Relaxed structures: Y2MnPt3Si4

In Y2MnPt3Si4, every Mn atom was replaced by Co or Re. Each began in the structure of Y2MnPt3Si4, and the atoms and the lattice relaxed within its symmetry.

Y2MnPt3Si4 (P-4m2), relaxed in PBEsol (our DFT code):
{"group": "P-4m2", "cell": {"a": 4.083, "c": 9.839}, "sites": [["Mn", "1a", 0, 0, 0], ["Pt", "1b", 0.5, 0.5, 0], ["Pt", "2g", 0, 0.5, 0.6297], ["Si", "1c", 0.5, 0.5, 0.5], ["Si", "1d", 0, 0, 0.5], ["Si", "2g", 0, 0.5, 0.8749], ["Y", "2g", 0, 0.5, 0.2477]]}

Y2MnPt3Si4 (P-4m2), relaxed in SG4 (VASP):
{"group": "P-4m2", "cell": {"a": 4.079, "c": 9.836}, "sites": [["Mn", "1a", 0, 0, 0], ["Pt", "1b", 0.5, 0.5, 0], ["Pt", "2g", 0, 0.5, 0.6297], ["Si", "1c", 0.5, 0.5, 0.5], ["Si", "1d", 0, 0, 0.5], ["Si", "2g", 0, 0.5, 0.8746], ["Y", "2g", 0, 0.5, 0.248]]}

Y2MnPt3Si4 (P-4m2), relaxed in LDA (Quantum ESPRESSO):
{"group": "P-4m2", "cell": {"a": 4.054, "c": 9.757}, "sites": [["Mn", "1a", 0, 0, 0], ["Pt", "1b", 0.5, 0.5, 0], ["Pt", "2g", 0, 0.5, 0.63], ["Si", "1c", 0.5, 0.5, 0.5], ["Si", "1d", 0, 0, 0.5], ["Si", "2g", 0, 0.5, 0.8752], ["Y", "2g", 0, 0.5, 0.2475]]}

Y2MnPt3Si4 (P-4m2), relaxed in r2SCAN+rVV10 (our DFT code):
{"group": "P-4m2", "cell": {"a": 4.095, "c": 9.862}, "sites": [["Mn", "1a", 0, 0, 0], ["Pt", "1b", 0.5, 0.5, 0], ["Pt", "2g", 0, 0.5, 0.6295], ["Si", "1c", 0.5, 0.5, 0.5], ["Si", "1d", 0, 0, 0.5], ["Si", "2g", 0, 0.5, 0.8756], ["Y", "2g", 0, 0.5, 0.2469]]}

Y2MnPt3Si4 (P-4m2), relaxed in HSE12s (our DFT code):
{"group": "P-4m2", "cell": {"a": 4.129, "c": 9.741}, "sites": [["Mn", "1a", 0, 0, 0], ["Pt", "1b", 0.5, 0.5, 0], ["Pt", "2g", 0, 0.5, 0.6274], ["Si", "1c", 0.5, 0.5, 0.5], ["Si", "1d", 0, 0, 0.5], ["Si", "2g", 0, 0.5, 0.8778], ["Y", "2g", 0, 0.5, 0.2466]]}

Y2MnPt3Si4 (P-4m2), relaxed in HSE06 (our DFT code):
{"group": "P-4m2", "cell": {"a": 4.107, "c": 9.809}, "sites": [["Mn", "1a", 0, 0, 0], ["Pt", "1b", 0.5, 0.5, 0], ["Pt", "2g", 0, 0.5, 0.6289], ["Si", "1c", 0.5, 0.5, 0.5], ["Si", "1d", 0, 0, 0.5], ["Si", "2g", 0, 0.5, 0.878], ["Y", "2g", 0, 0.5, 0.245]]}

Y2CoPt3Si4 (P-4m2), spin-polarized, relaxed in PBEsol (our DFT code):
{"group": "P-4m2", "cell": {"a": 4.056, "c": 9.912}, "sites": [["Co", "1a", 0, 0, 0], ["Pt", "1b", 0.5, 0.5, 0], ["Pt", "2g", 0, 0.5, 0.6304], ["Si", "1c", 0.5, 0.5, 0.5], ["Si", "1d", 0, 0, 0.5], ["Si", "2g", 0, 0.5, 0.8723], ["Y", "2g", 0, 0.5, 0.2464]]}

Y2CoPt3Si4 (P-4m2), spin-polarized, relaxed in r2SCAN+rVV10 (our DFT code):
{"group": "P-4m2", "cell": {"a": 4.099, "c": 9.831}, "sites": [["Co", "1a", 0, 0, 0], ["Pt", "1b", 0.5, 0.5, 0], ["Pt", "2g", 0, 0.5, 0.6293], ["Si", "1c", 0.5, 0.5, 0.5], ["Si", "1d", 0, 0, 0.5], ["Si", "2g", 0, 0.5, 0.8742], ["Y", "2g", 0, 0.5, 0.2463]]}

Y2CoPt3Si4 (P-4m2), spin-polarized, relaxed in HSE12s (our DFT code) (doubtful):
{"group": "P-4m2", "cell": {"a": 4.14, "c": 9.803}, "sites": [["Co", "1a", 0, 0, 0], ["Pt", "1b", 0.5, 0.5, 0], ["Pt", "2g", 0, 0.5, 0.6249], ["Si", "1c", 0.5, 0.5, 0.5], ["Si", "1d", 0, 0, 0.5], ["Si", "2g", 0, 0.5, 0.8705], ["Y", "2g", 0, 0.5, 0.2497]]}

Y2RePt3Si4 (P-4m2), relaxed in SG4 (VASP):
{"group": "P-4m2", "cell": {"a": 4.146, "c": 9.781}, "sites": [["Pt", "1b", 0.5, 0.5, 0], ["Pt", "2g", 0, 0.5, 0.6257], ["Re", "1a", 0, 0, 0], ["Si", "1c", 0.5, 0.5, 0.5], ["Si", "1d", 0, 0, 0.5], ["Si", "2g", 0, 0.5, 0.8704], ["Y", "2g", 0, 0.5, 0.2541]]}

Y2RePt3Si4 (P-4m2), relaxed in LDA (Quantum ESPRESSO):
{"group": "P-4m2", "cell": {"a": 4.124, "c": 9.7}, "sites": [["Pt", "1b", 0.5, 0.5, 0], ["Pt", "2g", 0, 0.5, 0.6258], ["Re", "1a", 0, 0, 0], ["Si", "1c", 0.5, 0.5, 0.5], ["Si", "1d", 0, 0, 0.5], ["Si", "2g", 0, 0.5, 0.8708], ["Y", "2g", 0, 0.5, 0.2538]]}

Y2RePt3Si4 (P-4m2), relaxed in r2SCAN+rVV10 (our DFT code):
{"group": "P-4m2", "cell": {"a": 4.16, "c": 9.81}, "sites": [["Pt", "1b", 0.5, 0.5, 0], ["Pt", "2g", 0, 0.5, 0.6258], ["Re", "1a", 0, 0, 0], ["Si", "1c", 0.5, 0.5, 0.5], ["Si", "1d", 0, 0, 0.5], ["Si", "2g", 0, 0.5, 0.8716], ["Y", "2g", 0, 0.5, 0.2539]]}

Y2RePt3Si4 (P-4m2), relaxed in HSE12s (our DFT code):
{"group": "P-4m2", "cell": {"a": 4.154, "c": 9.796}, "sites": [["Pt", "1b", 0.5, 0.5, 0], ["Pt", "2g", 0, 0.5, 0.6253], ["Re", "1a", 0, 0, 0], ["Si", "1c", 0.5, 0.5, 0.5], ["Si", "1d", 0, 0, 0.5], ["Si", "2g", 0, 0.5, 0.8726], ["Y", "2g", 0, 0.5, 0.2543]]}

Y2RePt3Si4 (P-4m2), relaxed in HSE06 (our DFT code):
{"group": "P-4m2", "cell": {"a": 4.16, "c": 9.813}, "sites": [["Pt", "1b", 0.5, 0.5, 0], ["Pt", "2g", 0, 0.5, 0.6255], ["Re", "1a", 0, 0, 0], ["Si", "1c", 0.5, 0.5, 0.5], ["Si", "1d", 0, 0, 0.5], ["Si", "2g", 0, 0.5, 0.8723], ["Y", "2g", 0, 0.5, 0.2549]]}
